Crystal record: Np2Rh2Al (P4/mbm)

This crystal was modelled from Np2Rh2In (P4/mbm) by replacing In by Al.

How was it computed?
Structure relaxed by PBEsol in our DFT code. Also run on that structure: the hybrid HSE06 (our DFT code).

Computing times, on virtual CPUs of a shared AMD EPYC server
Method | k-points | One run
PBEsol (our DFT code) | 5×5×10 | 1.7 min on 2 CPUs
r2SCAN (VASP) | 5×5×10 | not given
HSE06 (our DFT code) | 5×5×10 | 7.7 min on 16 CPUs
One run is the wall time to compute the 10-atom cell from scratch, at fixed geometry with those k-points, plus any analysis of its bands, orbitals and charges, which differs between methods.

In compounds of U, Np and Pu the orbital moment opposes the spin and is usually the larger, so a spin moment doesn't compare with a measured moment. Several 5f metals to which DFT gives moments, such as δ-Pu and UAl2, really have no magnetic order. Spin-orbit coupling is strong in a 5f shell, and a method leaves it out unless its name or settings say otherwise. PBEsol: Without a Hubbard U, the 5f levels lie too near the Fermi level, and PBEsol's volumes for magnetic 5f compounds are typically 4 to 5% below the measured ones. HSE06: A partly filled 5f shell can settle in one of several states, which need not be the lowest, nor the same in every cell. HSE06 tends to make a metal's bands too wide and its moments too large, so a GGA is often nearer to measurement. Bulk Np2Rh2Al was computed with parallel spins. At its relaxed geometry under PBEsol, the lower of two antiparallel starts ends about 45 meV per magnetic atom higher, and no other order was tried.

Where are the atoms?
{"space_group": "P4/mbm (No. 127)", "abc_angstrom": [7.05, 7.05, 3.784], "angles": [90, 90, 90], "sites": [["Rh", "4g", 0.1561, 0.3439, 0], ["Al", "2a", 0, 0, 0], ["Np", "4h", 0.3483, 0.1517, 0.5]]}

What does the calculation predict?
Method | Formation energy (eV/atom) | Spin moment per atom (μB) | Volume per atom (Å³) | Bulk modulus (GPa)
PBEsol | −0.143 | 1.35 | 18.81 | 134
HSE06 | n/a | 1.52 | n/a | n/a

It has no band gap in PBEsol, and the states at the Fermi level are mainly Np f. It has none in HSE06 either. r2SCAN in the program VASP disagrees on the formation energy, giving −0.619 eV/atom. OptPBE-vdW in the program VASP disagrees on the formation energy, giving −0.393 eV/atom. rVV10 in our DFT code has no result, as its electronic state failed the program's own checks.

What is known of its stability?
At 0 K, PBEsol finds no imaginary vibration at the zone centre, though the machine-learned potential PET-OMat-S finds a vibration that is very soft or unstable.